Relaxed structures: Hf4ZrS9Se

One point defect at a time was put into Hf4ZrS9Se: S-on-Hf antisite (site 2 of 4); S interstitial. The perfect cell has 45 atoms. Its lattice was held, and the atoms relaxed.

Hf4ZrS9Se (P3m1), relaxed in r2SCAN+D3(BJ) (our DFT code):
{"group": "P3m1", "cell": {"a": 3.65, "c": 29.524}, "sites": [["Hf", "1c", "2/3", "1/3", 0.0027], ["Hf", "1c", "2/3", "1/3", 0.2012], ["Hf", "1c", "2/3", "1/3", 0.5982], ["Hf", "1c", "2/3", "1/3", 0.7958], ["S", "1a", 0, 0, 0.051], ["S", "1a", 0, 0, 0.2495], ["S", "1a", 0, 0, 0.4488], ["S", "1a", 0, 0, 0.6465], ["S", "1b", "1/3", "2/3", 0.1528], ["S", "1b", "1/3", "2/3", 0.3505], ["S", "1b", "1/3", "2/3", 0.5499], ["S", "1b", "1/3", "2/3", 0.7483], ["S", "1b", "1/3", "2/3", 0.9543], ["Se", "1a", 0, 0, 0.8507], ["Zr", "1c", "2/3", "1/3", 0.3997]]}

Hf4ZrS9Se (P3m1), relaxed in rVV10 (our DFT code):
{"group": "P3m1", "cell": {"a": 3.688, "c": 29.412}, "sites": [["Hf", "1c", "2/3", "1/3", 0.2045], ["Hf", "1c", "2/3", "1/3", 0.4019], ["Hf", "1c", "2/3", "1/3", 0.7988], ["Hf", "1c", "2/3", "1/3", 0.9972], ["S", "1a", 0, 0, 0.3527], ["S", "1a", 0, 0, 0.5505], ["S", "1a", 0, 0, 0.7497], ["S", "1a", 0, 0, 0.948], ["S", "1b", "1/3", "2/3", 0.0464], ["S", "1b", "1/3", "2/3", 0.2527], ["S", "1b", "1/3", "2/3", 0.451], ["S", "1b", "1/3", "2/3", 0.6502], ["S", "1b", "1/3", "2/3", 0.848], ["Se", "1a", 0, 0, 0.1481], ["Zr", "1c", "2/3", "1/3", 0.6004]]}

A neutral S-on-Hf antisite (site 2 of 4) in Hf4ZrS9Se (P3m1), 45-atom cell, relaxed in r2SCAN+D3(BJ) (our DFT code):
{"group": "P31m", "cell": {"a": 6.322, "c": 29.524}, "sites": [["Hf", "1a", 0, 0, 0.4025], ["Hf", "1a", 0, 0, 0.7984], ["Hf", "1a", 0, 0, 0.9963], ["Hf", "2b", "1/3", "2/3", 0.2135], ["Hf", "2b", "1/3", "2/3", 0.4027], ["Hf", "2b", "1/3", "2/3", 0.7984], ["Hf", "2b", "1/3", "2/3", 0.9963], ["S", "1a", 0, 0, 0.1837], ["S", "3c", 0, 0.3318, 0.2528], ["S", "3c", 0, 0.3331, 0.4511], ["S", "3c", 0, 0.3333, 0.6497], ["S", "3c", 0, 0.3333, 0.8468], ["S", "3c", 0, 0.3338, 0.0447], ["S", "3c", 0, 0.6664, 0.3544], ["S", "3c", 0, 0.6667, 0.5514], ["S", "3c", 0, 0.6667, 0.7502], ["S", "3c", 0, 0.6669, 0.9481], ["Se", "3c", 0, 0.6736, 0.1496], ["Zr", "1a", 0, 0, 0.6004], ["Zr", "2b", "1/3", "2/3", 0.6004]]}

A neutral S-on-Hf antisite (site 2 of 4) in Hf4ZrS9Se (P3m1), 45-atom cell, relaxed in rVV10 (our DFT code):
{"group": "P31m", "cell": {"a": 6.387, "c": 29.412}, "sites": [["Hf", "1a", 0, 0, 0.4028], ["Hf", "1a", 0, 0, 0.7984], ["Hf", "1a", 0, 0, 0.9957], ["Hf", "2b", "1/3", "2/3", 0.2141], ["Hf", "2b", "1/3", "2/3", 0.4031], ["Hf", "2b", "1/3", "2/3", 0.7984], ["Hf", "2b", "1/3", "2/3", 0.996], ["S", "1a", 0, 0, 0.1819], ["S", "3c", 0, 0.3315, 0.2539], ["S", "3c", 0, 0.3331, 0.4522], ["S", "3c", 0, "1/3", 0.6506], ["S", "3c", 0, 0.3333, 0.8477], ["S", "3c", 0, 0.3336, 0.0452], ["S", "3c", 0, 0.6664, 0.354], ["S", "3c", 0, 0.6667, 0.551], ["S", "3c", 0, 0.6667, 0.7494], ["S", "3c", 0, 0.6668, 0.9469], ["Se", "3c", 0, 0.6676, 0.1478], ["Zr", "1a", 0, 0, 0.6006], ["Zr", "2b", "1/3", "2/3", 0.6006]]}

A neutral S interstitial in Hf4ZrS9Se (P3m1), 45-atom cell, relaxed in r2SCAN+D3(BJ) (our DFT code):
46
Lattice="0 6.3221 0 -5.4751 -3.1611 0 0 0 29.5238" pbc="T T T"
Hf -0.128 1.725 0.31
Hf -1.787 4.886 0.309
S -3.695 3.888 1.504
S -5.395 0.755 1.592
S -1.995 0.755 1.592
Se -1.868 3.004 4.55
Se -0.041 6.166 4.549
Se -3.692 -0.158 4.553
Hf -3.692 1.952 6.168
Hf -0.043 1.952 6.168
Hf -1.866 5.113 6.168
S -1.867 0.9 7.568
S -3.692 4.062 7.568
S -0.042 4.061 7.568
S -3.689 -0.018 10.486
S -0.039 -0.018 10.486
S -1.864 3.143 10.486
Hf -1.864 -1.07 11.91
Hf -3.689 2.091 11.91
Hf -0.039 2.091 11.91
S -3.689 -2.122 13.333
S -1.864 1.039 13.333
S -0.039 4.2 13.333
S -3.687 0.118 16.229
S -0.037 0.118 16.229
S -1.862 3.279 16.229
Zr -1.862 -0.935 17.676
Zr -3.687 2.227 17.676
Zr -0.037 2.227 17.676
S -3.687 -1.986 19.123
S -1.862 1.175 19.123
S -0.037 4.336 19.123
S -3.685 0.258 22.021
S -0.036 0.263 22.019
S -1.859 3.424 22.019
Hf -1.859 -0.791 23.445
Hf -3.685 2.37 23.439
Hf -0.035 2.37 23.445
S -3.685 -1.853 24.871
S -1.856 1.324 24.863
S -0.038 4.485 24.862
S -4.727 -0.166 27.803
S -2.664 -0.166 27.802
S -1.908 2.947 28.284
S -0.007 6.108 28.283
Hf -3.695 1.609 29.372

A neutral S interstitial in Hf4ZrS9Se (P3m1), 45-atom cell, relaxed in rVV10 (our DFT code):
46
Lattice="0 6.3871 0 -5.5314 -3.1936 0 0 0 29.4116" pbc="T T T"
Hf -0.128 1.74 0.316
Hf -1.808 4.934 0.315
S -3.733 3.941 1.533
S -5.452 0.769 1.61
S -2.015 0.769 1.61
Se -3.731 -0.157 4.509
Se -1.889 3.036 4.505
Se -0.042 6.23 4.505
Hf -3.731 1.975 6.16
Hf -0.045 1.975 6.158
Hf -1.886 5.168 6.158
S -1.887 0.912 7.572
S -3.731 4.107 7.572
S -0.044 4.105 7.572
S -3.727 -0.019 10.425
S -0.039 -0.019 10.425
S -1.883 3.174 10.425
Hf -1.883 -1.082 11.867
Hf -3.727 2.112 11.867
Hf -0.039 2.112 11.867
S -3.727 -2.145 13.308
S -1.883 1.049 13.308
S -0.039 4.242 13.308
S -3.724 0.117 16.145
S -0.036 0.117 16.145
S -1.88 3.311 16.145
Zr -1.88 -0.946 17.608
Zr -3.724 2.248 17.607
Zr -0.036 2.248 17.608
S -3.724 -2.008 19.069
S -1.88 1.185 19.07
S -0.036 4.379 19.07
S -3.723 0.255 21.909
S -0.036 0.261 21.907
S -1.878 3.454 21.907
Hf -3.723 2.389 23.344
Hf -1.879 -0.804 23.351
Hf -0.036 2.389 23.351
S -3.723 -1.881 24.796
S -1.875 1.334 24.786
S -0.039 4.528 24.786
S -4.781 -0.164 27.668
S -2.686 -0.163 27.667
S -5.529 2.987 28.148
S -1.938 2.987 28.148
Hf -3.734 1.625 29.252

A neutral S interstitial in Hf4ZrS9Se (P3m1), 45-atom cell, relaxed in HSE06+D3 (VASP):
46
Lattice="0 6.2994 0 -5.4554 -3.1497 0 0 0 30.2942" pbc="T T T"
Hf -0.13 1.71 0.309
Hf -1.776 4.86 0.309
S -3.681 3.857 1.498
S -5.372 0.742 1.594
S -1.99 0.741 1.594
Se -3.678 -0.159 4.701
Se -1.861 2.991 4.699
Se -0.04 6.141 4.699
Hf -3.678 1.943 6.315
Hf -0.042 1.943 6.314
Hf -1.86 5.093 6.314
S -1.86 0.894 7.714
S -3.678 4.044 7.714
S -0.042 4.043 7.714
S -3.676 -0.017 10.791
S -0.039 -0.017 10.791
S -1.858 3.133 10.791
Hf -1.858 -1.066 12.212
Hf -3.676 2.084 12.212
Hf -0.039 2.084 12.212
S -3.676 -2.115 13.633
S -1.858 1.035 13.633
S -0.039 4.184 13.633
S -3.675 0.121 16.693
S -0.038 0.121 16.693
S -1.856 3.27 16.693
Zr -1.856 -0.928 18.139
Zr -3.675 2.221 18.139
Zr -0.038 2.221 18.139
S -3.675 -1.977 19.586
S -1.856 1.172 19.586
S -0.038 4.322 19.586
S -3.671 0.267 22.646
S -0.035 0.271 22.645
S -1.852 3.421 22.645
Hf -1.852 -0.779 24.068
Hf -3.671 2.37 24.063
Hf -0.035 2.371 24.068
S -3.671 -1.836 25.492
S -1.851 1.325 25.486
S -0.036 4.475 25.486
S -4.703 -0.165 28.578
S -2.659 -0.164 28.577
S -1.894 2.926 29.064
S -0.012 6.076 29.064
Hf -3.681 1.595 30.148
